Relaxed structures: P4N3Cl11

In P4N3Cl11, one N atom in 6 was replaced by C, O or Si. All runs used one cell of 36 atoms, in which the atoms and the lattice relaxed.

P4N3Cl11 (R3), relaxed in r2SCAN:
{"group": "R3", "cell": {"a": 10.818, "c": 14.509}, "sites": [["Cl", "3a", 0, 0, 0.6165], ["Cl", "3a", 0, 0, 0.8631], ["Cl", "9b", 0.0249, 0.7345, 0.6679], ["Cl", "9b", 0.1728, 0.4003, 0.9046], ["Cl", "9b", 0.2172, 0.7761, 0.12], ["N", "9b", 0.0593, 0.1595, 0.0383], ["P", "3a", 0, 0, 0.0031], ["P", "9b", 0.0271, 0.553, 0.685]]}

P4N3Cl11 (R3), relaxed in PBEsol:
{"group": "R3", "cell": {"a": 10.781, "c": 14.595}, "sites": [["Cl", "3a", 0, 0, 0.6065], ["Cl", "3a", 0, 0, 0.8668], ["Cl", "9b", 0.0272, 0.7415, 0.6649], ["Cl", "9b", 0.1748, 0.3994, 0.9054], ["Cl", "9b", 0.2103, 0.7643, 0.1195], ["N", "9b", 0.0627, 0.1611, 0.0417], ["P", "3a", 0, 0, 0.0063], ["P", "9b", 0.0261, 0.5575, 0.6855]]}

P4N3Cl11 (R3), relaxed in HSE06:
{"group": "R3", "cell": {"a": 10.941, "c": 15.427}, "sites": [["Cl", "3a", 0, 0, 0.5989], ["Cl", "3a", 0, 0, 0.8749], ["Cl", "9b", 0.0275, 0.7382, 0.6632], ["Cl", "9b", 0.1709, 0.3958, 0.9144], ["Cl", "9b", 0.202, 0.7658, 0.1149], ["N", "9b", 0.0676, 0.1586, 0.0388], ["P", "3a", 0, 0, 0.0063], ["P", "9b", 0.03, 0.5609, 0.6854]]}

C substituting for N in P4N3Cl11 (R3), 1 in 6, spin-polarized, relaxed in r2SCAN:
36
Lattice="-5.3527 9.4742 -0.0287 5.4063 9.5062 0.0199 -5.4238 3.1536 -9.7189" pbc="T T T"
P -5.421 3.176 -9.68
Cl -8.39 15.574 -9.724
Cl -4.093 18.625 -9.701
P -5.012 6.051 -9.457
P -8.514 10.832 -9.47
P -2.709 11.595 -9.462
N -5.641 4.67 -9.165
N -1.201 11.743 -9.157
N -9.371 12.091 -9.199
Cl -5.423 7.314 -7.986
Cl -7.258 10.532 -7.966
Cl -3.604 10.612 -7.992
Cl -5.362 15.804 -6.883
Cl -3.201 4.174 -6.268
Cl -1.942 14.072 -6.254
Cl -0.316 10.089 -6.23
Cl -5.407 9.487 -5.584
Cl -3.696 6.963 -4.865
Cl -4.039 12.182 -4.832
P -5.356 15.743 -4.84
Cl -2.915 18.755 -4.806
P -2.734 5.232 -4.628
P -3.078 13.911 -4.61
P 0.45 9.29 -4.54
N -1.216 5.322 -4.371
N -3.961 15.15 -4.349
C -0.138 7.806 -4.085
Cl 0.072 10.667 -3.153
Cl -1.803 13.664 -3.114
Cl 1.776 13.803 -3.11
Cl -5.347 9.505 -2.022
Cl -0.319 3.769 -1.39
Cl 2.337 7.365 -1.389
Cl -1.926 7.832 -1.375
Cl 0.049 12.71 -0.735
Cl 1.693 10.13 0.002

C substituting for N in P4N3Cl11 (R3), 1 in 6, spin-polarized, relaxed in PBEsol:
36
Lattice="-5.3122 9.4956 -0.0816 5.4124 9.5542 0.059 -5.4812 3.1589 -9.8468" pbc="T T T"
P -5.467 3.192 -9.797
P -8.56 10.798 -9.673
P -5.006 6.066 -9.573
P -2.782 11.722 -9.585
N -9.384 12.086 -9.378
N -5.65 4.687 -9.248
N -1.268 11.827 -9.242
Cl -7.319 10.445 -8.158
Cl -5.382 7.349 -8.101
Cl -3.727 10.748 -8.131
Cl -5.327 15.856 -6.881
Cl -3.156 4.269 -6.344
Cl -2.005 14.061 -6.331
Cl -0.271 10.086 -6.225
Cl -5.469 9.522 -5.831
Cl -3.769 7.06 -4.984
Cl -4.123 12.145 -4.961
Cl -2.796 18.757 -4.93
P -2.804 5.333 -4.674
P -0.024 6.306 -4.748
P -3.122 13.853 -4.674
P 0.518 9.302 -4.527
N -1.3 5.437 -4.306
N -3.983 15.1 -4.338
C -0.058 7.836 -4.007
Cl 0.206 10.724 -3.157
Cl -1.831 13.524 -3.2
Cl 1.631 13.946 -3.162
Cl -5.299 9.57 -2.067
Cl -0.286 3.768 -1.372
Cl 2.326 7.505 -1.397
Cl -1.894 7.794 -1.442
Cl 0.054 12.771 -0.913
Cl -2.86 12.441 -0.092
Cl 1.307 15.502 -0.055
Cl 1.712 10.279 -0.011

C substituting for N in P4N3Cl11 (R3), 1 in 6, spin-polarized, relaxed in HSE06:
36
Lattice="-5.4128 9.6063 -0.0475 5.466 9.6382 0.0426 -5.5182 3.1955 -10.515" pbc="T T T"
P -0.038 12.859 -10.387
P -8.714 10.91 -10.276
P -5.009 6.101 -10.23
P -2.791 11.871 -10.233
N -9.565 12.159 -9.978
N -5.61 4.719 -9.91
N -1.292 12.011 -9.906
Cl -7.499 10.532 -8.765
Cl -3.729 10.949 -8.76
Cl -5.335 7.357 -8.743
Cl -5.414 16.042 -7.15
Cl -3.135 4.289 -6.591
Cl -2.066 14.275 -6.587
Cl -0.377 10.13 -6.456
Cl -5.504 9.607 -6.428
Cl -3.795 7.121 -5.391
Cl -4.172 12.284 -5.361
Cl -2.909 19.007 -5.327
P -0.006 6.357 -5.062
P -2.819 5.441 -4.989
P -3.223 13.983 -4.985
P 0.564 9.382 -4.844
N -1.332 5.592 -4.631
N -4.112 15.191 -4.648
C 0.057 7.889 -4.321
Cl -3.788 4.56 -3.513
Cl 0.279 10.765 -3.454
Cl -1.974 13.628 -3.499
Cl -5.385 9.656 -1.991
Cl -0.327 3.77 -1.31
Cl 2.377 7.558 -1.331
Cl -1.995 7.94 -1.34
Cl 0.029 12.899 -1.149
Cl 1.736 10.359 -0.058
Cl -2.957 12.571 -0.13
Cl 1.287 15.67 -0.083

O substituting for N in P4N3Cl11 (R3), 1 in 6, spin-polarized, relaxed in r2SCAN:
36
Lattice="-5.4425 9.2459 0.1093 5.3199 9.1765 -0.0447 -5.2511 3.0619 -9.971" pbc="T T T"
P -5.26 3.153 -9.882
Cl -8.307 15.282 -9.789
P -2.654 11.288 -9.694
P -4.84 6.018 -9.633
P -8.365 10.677 -9.572
N -1.133 11.389 -9.464
N -5.5 4.646 -9.374
N -9.31 11.852 -9.227
Cl -3.53 10.387 -8.161
Cl -5.217 7.246 -8.124
Cl -7.166 10.302 -8.038
Cl -0.214 9.077 -7.169
Cl -5.41 14.957 -6.923
Cl -3.167 3.944 -6.288
Cl -1.887 13.887 -6.119
Cl -5.284 9.221 -5.689
P 0.361 8.955 -5.106
Cl -3.086 17.983 -5.103
Cl -3.721 6.735 -4.9
Cl -3.967 11.831 -4.888
P -5.439 15.17 -4.936
O -0.232 7.472 -4.768
P -2.745 5.021 -4.656
P -3.081 13.577 -4.54
N -1.215 5.16 -4.405
N -4.053 14.773 -4.297
Cl 1.727 13.251 -3.188
Cl 0.076 9.785 -3.148
Cl -1.878 13.325 -2.994
Cl -5.399 9.346 -1.838
Cl -0.313 3.878 -1.294
Cl 2.14 7.098 -1.318
Cl -1.884 8.039 -1.125
Cl -0.055 12.424 -0.663
Cl 1.344 15.064 -0.127
Cl 1.612 9.932 -0.001

O substituting for N in P4N3Cl11 (R3), 1 in 6, spin-polarized, relaxed in PBEsol:
36
Lattice="-5.3991 9.1717 0.1958 5.3319 9.133 0.0729 -5.2608 2.9171 -10.2564" pbc="T T T"
P -5.258 3.06 -10.087
P -4.758 5.923 -9.878
P -2.669 11.189 -9.849
P -8.372 10.428 -9.746
N -5.443 4.563 -9.566
N -1.152 11.291 -9.538
N -9.276 11.632 -9.352
Cl -5.044 7.174 -8.358
Cl -3.615 10.34 -8.318
Cl -7.164 9.983 -8.229
Cl -0.19 8.986 -7.184
Cl -5.415 14.767 -6.894
Cl -3.172 3.767 -6.317
Cl -1.872 13.686 -6.14
Cl -5.235 9.076 -6.03
Cl -3.723 6.663 -5.136
P 0.424 8.822 -5.139
Cl -2.978 17.731 -5.094
Cl -3.972 11.588 -5.014
P -5.415 14.96 -4.899
O -0.21 7.346 -4.801
P -2.789 4.941 -4.735
P -3.069 13.316 -4.571
N -1.253 5.054 -4.439
N -4.029 14.522 -4.274
Cl 0.161 9.626 -3.16
Cl 1.621 13.249 -3.108
Cl -1.862 13.004 -3.024
Cl -5.356 9.332 -1.675
Cl -0.284 3.919 -1.232
Cl 2.215 7.081 -1.167
Cl -1.885 7.944 -1.023
Cl -0.027 12.392 -0.786
Cl 1.616 9.971 0.003
Cl 1.302 14.947 0.049
Cl -2.929 12.157 0.206

O substituting for N in P4N3Cl11 (R3), 1 in 6, spin-polarized, relaxed in HSE06 (doubtful: it relaxed to a cell whose proportions differ from the given one's by over 8%):
36
Lattice="-5.4269 9.2192 0.3125 5.4283 9.2188 0.2058 -5.3372 2.7868 -11.0183" pbc="T T T"
P -5.331 3.01 -10.814
P -4.797 5.875 -10.559
P -8.498 10.373 -10.386
P -2.645 11.206 -10.434
N -5.439 4.504 -10.286
N -1.149 11.38 -10.122
N -9.398 11.568 -10.023
Cl -5.022 7.055 -8.992
Cl -7.323 9.924 -8.864
Cl -3.583 10.416 -8.887
Cl -0.217 9.036 -7.412
Cl -5.479 14.749 -7.134
Cl -3.209 3.584 -6.519
Cl -5.274 9.024 -6.54
Cl -1.846 13.693 -6.303
Cl -3.748 6.541 -5.543
P 0.464 8.726 -5.409
Cl -3 17.692 -5.373
Cl -3.924 11.557 -5.285
O -0.175 7.258 -5.178
P -5.458 14.926 -5.147
P -2.807 4.869 -5.049
N -1.279 5.013 -4.812
P -3.091 13.284 -4.801
N -4.089 14.447 -4.551
Cl 0.367 9.325 -3.361
Cl -1.948 13.003 -3.224
Cl 1.737 13.374 -3.235
Cl -5.431 9.484 -1.516
Cl -0.337 4.057 -1.055
Cl 2.377 7.14 -0.916
Cl -1.914 8.001 -0.873
Cl -0.019 12.549 -0.833
Cl 1.684 10.052 0.083
Cl -2.957 12.326 0.311
Cl 1.356 15.133 0.287

Si substituting for N in P4N3Cl11 (R3), 1 in 6, spin-polarized, relaxed in r2SCAN:
36
Lattice="-5.1047 9.4769 0.0045 5.632 9.785 -0.1606 -5.1188 3.1378 -10.0797" pbc="T T T"
P 0.496 12.918 -10.068
Cl -3.394 18.831 -10.101
P -4.608 5.996 -9.892
P -2.237 11.876 -9.891
P -8.036 10.742 -9.596
N -5.28 4.665 -9.487
N -0.743 12.065 -9.549
N -8.885 12.008 -9.322
Cl -4.888 7.358 -8.482
Cl -3.141 10.887 -8.43
Cl -6.786 10.402 -8.098
Cl -4.967 15.951 -7.217
Cl 0.457 10.538 -6.703
Cl -1.474 14.37 -6.492
Cl -3.126 3.883 -6.319
Cl -4.74 9.525 -6.021
Cl -3.55 6.853 -5.289
P 0.078 6.363 -5.167
Cl -3.546 12.37 -5.184
Cl -2.154 18.731 -5.22
P 1 9.657 -4.957
P -2.572 5.159 -4.879
P -2.663 14.132 -4.889
N -1.035 5.265 -4.761
N -3.589 15.351 -4.647
Si -0.616 8.295 -4.154
Cl 0.953 11.136 -3.602
Cl -1.433 13.884 -3.353
Cl -3.384 4.456 -3.209
Cl -5.068 9.373 -1.857
Cl -0.265 3.656 -1.479
Cl 2.584 7.624 -1.457
Cl -1.735 7.818 -1.132
Cl 0.443 13.022 -1.022
Cl -2.632 12.308 -0.15
Cl 1.847 10.408 -0.137

Si substituting for N in P4N3Cl11 (R3), 1 in 6, spin-polarized, relaxed in PBEsol:
36
Lattice="-5.1986 9.4768 0.0382 5.5485 9.6834 -0.0931 -5.1869 3.1161 -10.2314" pbc="T T T"
Cl -3.73 18.679 -10.26
P 0.337 12.831 -10.084
P -4.611 6.01 -9.989
P -2.441 11.884 -9.973
P -8.26 10.669 -9.749
N -0.947 12.032 -9.567
N -5.278 4.681 -9.534
N -9.081 11.942 -9.378
Cl -4.829 7.39 -8.574
Cl -3.418 10.908 -8.541
Cl -6.974 10.238 -8.293
Cl -5.052 15.958 -7.141
Cl 0.323 10.364 -6.635
Cl -1.662 14.188 -6.52
Cl -3.24 3.972 -6.45
Cl -4.916 9.443 -6.313
Cl -3.52 6.95 -5.39
Cl -3.761 12.18 -5.262
Cl -2.266 18.689 -5.228
P 0.063 6.256 -5.133
P -2.653 5.187 -4.964
P 0.972 9.533 -4.897
P -2.828 13.915 -4.902
N -1.105 5.181 -4.796
N -3.721 15.155 -4.592
Si -0.537 8.127 -3.969
Cl 0.905 11.029 -3.55
Cl -1.572 13.589 -3.39
Cl -3.562 4.497 -3.329
Cl -5.18 9.438 -1.759
Cl -0.271 3.669 -1.407
Cl 2.487 7.657 -1.403
Cl -1.924 7.827 -1.163
Cl 0.322 12.936 -1.182
Cl -2.67 12.329 -0.156
Cl 1.75 10.459 -0.128
